Relaxed structures: CdZnAsCl

In CdZnAsCl at 1 GPa, every Zn atom was replaced by Mg, Ca, Co or Hg. Each began in the structure of CdZnAsCl, and the atoms and the lattice relaxed at 1 GPa within its symmetry.

CdMgAsCl (R3m), at 1 GPa, relaxed in PBEsol (VASP):
{"group": "R3m", "cell": {"a": 4.366, "c": 19.555}, "sites": [["As", "3a", 0, 0, 0.1374], ["Cd", "3a", 0, 0, 0.0104], ["Cl", "3a", 0, 0, 0.6172], ["Mg", "3a", 0, 0, 0.485]]}

CdCoAsCl (R3m), at 1 GPa, relaxed in PBEsol (VASP):
{"group": "R3m", "cell": {"a": 3.403, "c": 23.292}, "sites": [["As", "3a", 0, 0, 0.1289], ["Cd", "3a", 0, 0, 0.015], ["Cl", "3a", 0, 0, 0.5999], ["Co", "3a", 0, 0, 0.5062]]}

CdHgAsCl (R3m), at 1 GPa, relaxed in PBEsol (VASP):
{"group": "R3m", "cell": {"a": 4.405, "c": 20.276}, "sites": [["As", "3a", 0, 0, 0.1373], ["Cd", "3a", 0, 0, 0.0112], ["Cl", "3a", 0, 0, 0.6286], ["Hg", "3a", 0, 0, 0.4729]]}
